Relaxed structures: Cu3Nb2O8

In Cu3Nb2O8, one Nb atom in 4 was replaced by Ce, Gd or Er. All runs used one cell of 26 atoms, in which the atoms and the lattice relaxed.

Ce substituting for Nb in Cu3Nb2O8 (P-1), 1 in 4, spin-polarized, not the ground state, relaxed in PBEsol:
26
Lattice="-3.1095 4.9534 -0.0814 -1.2526 -3.5086 5.8238 6.327 1.4678 5.8816" pbc="T T T"
O -0.66 1.497 0.948
Nb 0.192 2.87 1.996
O -1.456 4.21 2.047
O 0.929 4.274 3.346
O -1.037 -0.721 3.501
O -0.851 2.225 3.56
Nb -2.37 3.625 3.636
Cu -1.862 0.79 4.362
Cu 3.381 0.753 4.408
O 1.585 -0.035 4.8
O -2.737 2.359 5.23
O 2.616 2.156 5.453
Cu -1.158 -3.466 5.899
Cu 0.965 1.404 5.875
O -0.676 0.62 6.325
O 4.883 0.585 6.422
O 0.34 2.943 6.776
Cu -1.544 2.192 7.087
Cu 3.923 2.145 7.205
Nb 4.315 -0.751 7.945
O 2.921 0.684 7.97
O 0.67 -1.346 8.057
O 3.004 3.586 8.147
O 3.404 -1.403 9.513
Ce 1.686 0.177 9.711
O 2.845 1.525 10.905

Ce substituting for Nb in Cu3Nb2O8 (P-1), 1 in 4, spin-polarized, not the ground state, relaxed in r2SCAN (doubtful):
26
Lattice="-3.0997 4.9729 -0.052 -1.2694 -3.5009 5.8217 6.3259 1.5205 5.8947" pbc="T T T"
O -0.626 1.503 0.942
Nb 0.195 2.876 2.018
O -1.457 4.247 2.076
O 0.936 4.323 3.363
O -1.043 -0.693 3.508
O -0.852 2.248 3.573
Nb -2.375 3.672 3.669
Cu -1.864 0.816 4.412
Cu 3.364 0.772 4.447
O 1.57 -0.033 4.8
O -2.755 2.39 5.259
O 2.628 2.221 5.446
Cu -1.169 -3.461 5.892
Cu 0.975 1.444 5.895
O 4.89 0.641 6.413
O -0.686 0.658 6.376
O 0.317 3.028 6.794
Cu -1.529 2.227 7.128
Cu 3.93 2.207 7.214
Nb 4.292 -0.717 7.947
O 2.911 0.74 7.981
O 0.651 -1.334 8.082
O 2.988 3.649 8.177
O 3.402 -1.368 9.516
Ce 1.673 0.254 9.737
O 2.825 1.597 10.963
